Relaxed structures: TmAgSe2

In TmAgSe2, every Tm atom was replaced by Sc, Y or Dy. Each began in the structure of TmAgSe2, and the atoms and the lattice relaxed within its symmetry.

TmAgSe2 (P-421m), spin-polarized, relaxed in r2SCAN (VASP):
{"group": "P-42_1m", "cell": {"a": 6.752, "c": 4.25}, "sites": [["Ag", "2a", 0, 0, 0], ["Se", "4e", 0.201, 0.701, 0.2706], ["Tm", "2c", 0, 0.5, 0.7755]]}

ScAgSe2 (P-421m), relaxed in PBEsol (VASP):
{"group": "P-42_1m", "cell": {"a": 6.403, "c": 4.09}, "sites": [["Ag", "2a", 0, 0, 0], ["Sc", "2c", 0, 0.5, 0.8151], ["Se", "4e", 0.2012, 0.7012, 0.3003]]}

YAgSe2 (P-421m), relaxed in PBEsol (VASP):
{"group": "P-42_1m", "cell": {"a": 6.624, "c": 4.28}, "sites": [["Ag", "2a", 0, 0, 0], ["Se", "4e", 0.2029, 0.7029, 0.2889], ["Y", "2c", 0, 0.5, 0.803]]}

ScAgSe2 (P-421m), held on the lattice of TmAgSe2, relaxed in PBEsol (VASP):
{"group": "P-42_1m", "cell": {"a": 6.675, "c": 4.178}, "sites": [["Ag", "2a", 0, 0, 0], ["Sc", "2c", 0, 0.5, 0.7979], ["Se", "4e", 0.197, 0.697, 0.2764]]}

ScAgSe2 (P-421m), held on the lattice of TmAgSe2, relaxed in r2SCAN (VASP):
{"group": "P-42_1m", "cell": {"a": 6.751, "c": 4.246}, "sites": [["Ag", "2a", 0, 0, 0], ["Sc", "2c", 0, 0.5, 0.7864], ["Se", "4e", 0.1945, 0.6945, 0.2692]]}
